Relaxed structures: Na4K2I5Cl

Shear strain was applied to Na4K2I5Cl between [010] and [001]. The strain is the decrease of the right angle between them, in hundredths of a radian. Indices refer to the conventional cell of the ordered crystal (C2/m). Only the atoms relaxed in the strained cells.

Na4K2I5Cl (C2/m), +1.2% shear strain between [010] and [001], relaxed in HSE06 (VASP):
{"group": "P-1", "cell": {"a": 8.042, "b": 8.055, "c": 8.081, "alpha": 60.34, "beta": 80.99, "gamma": 70.42}, "sites": [["Cl", "1a", 0, 0, 0], ["I", "1e", 0.5, 0.5, 0], ["I", "2i", 0.0002, 0.3176, 0.3636], ["I", "2i", 0.499, 0.1831, 0.6364], ["K", "2i", 0.236, 0.2338, 0.0002], ["Na", "2i", 0.2412, 0.6067, 0.3137], ["Na", "2i", 0.246, 0.917, 0.6826]]}

Na4K2I5Cl (C2/m), +1.2% shear strain between [010] and [001], relaxed in PBEsol (VASP):
{"group": "P-1", "cell": {"a": 7.92, "b": 7.936, "c": 7.959, "alpha": 60.33, "beta": 80.99, "gamma": 70.43}, "sites": [["Cl", "1a", 0, 0, 0], ["I", "1e", 0.5, 0.5, 0], ["I", "2i", 0, 0.6811, 0.6382], ["I", "2i", 0.4992, 0.1837, 0.6341], ["K", "2i", 0.2378, 0.2329, 0.0003], ["Na", "2i", 0.2408, 0.6076, 0.3113], ["Na", "2i", 0.2425, 0.9173, 0.687]]}

Na4K2I5Cl (C2/m), +2.4% shear strain between [010] and [001], relaxed in HSE06 (VASP):
{"group": "P-1", "cell": {"a": 8.043, "b": 8.055, "c": 8.067, "alpha": 60.51, "beta": 81.58, "gamma": 70.42}, "sites": [["Cl", "1a", 0, 0, 0], ["I", "1e", 0.5, 0.5, 0], ["I", "2i", 0.0001, 0.3173, 0.3636], ["I", "2i", 0.498, 0.184, 0.6364], ["K", "2i", 0.2358, 0.2336, 0.0004], ["Na", "2i", 0.2408, 0.6087, 0.3124], ["Na", "2i", 0.2473, 0.9155, 0.6812]]}

Na4K2I5Cl (C2/m), +2.4% shear strain between [010] and [001], relaxed in PBEsol (VASP):
{"group": "P-1", "cell": {"a": 7.92, "b": 7.936, "c": 7.946, "alpha": 60.5, "beta": 81.58, "gamma": 70.43}, "sites": [["Cl", "1a", 0, 0, 0], ["I", "1e", 0.5, 0.5, 0], ["I", "2i", 0, 0.6814, 0.6382], ["I", "2i", 0.498, 0.1849, 0.634], ["K", "2i", 0.2378, 0.2328, 0.0006], ["Na", "2i", 0.2396, 0.61, 0.3101], ["Na", "2i", 0.2439, 0.9163, 0.6857]]}

Na4K2I5Cl (C2/m), +3.6% shear strain between [010] and [001], relaxed in HSE06 (VASP):
{"group": "P-1", "cell": {"a": 8.043, "b": 8.054, "c": 8.055, "alpha": 60.69, "beta": 70.42, "gamma": 82.17}, "sites": [["Cl", "1f", 0.5, 0, 0.5], ["I", "1a", 0, 0, 0], ["I", "2i", 0.0028, 0.3636, 0.3152], ["I", "2i", 0.4999, 0.6362, 0.1831], ["K", "2i", 0.2643, 0.9994, 0.2664], ["Na", "2i", 0.2516, 0.3201, 0.5857], ["Na", "2i", 0.2598, 0.6883, 0.8896]]}

Na4K2I5Cl (C2/m), +3.6% shear strain between [010] and [001], relaxed in PBEsol (VASP):
{"group": "P-1", "cell": {"a": 7.921, "b": 7.932, "c": 7.936, "alpha": 60.68, "beta": 70.43, "gamma": 82.17}, "sites": [["Cl", "1f", 0.5, 0, 0.5], ["I", "1a", 0, 0, 0], ["I", "2i", 0.0029, 0.366, 0.3142], ["I", "2i", 0.4999, 0.3618, 0.8183], ["K", "2i", 0.2623, 0.9991, 0.2673], ["Na", "2i", 0.2549, 0.3154, 0.5844], ["Na", "2i", 0.2612, 0.6906, 0.8885]]}
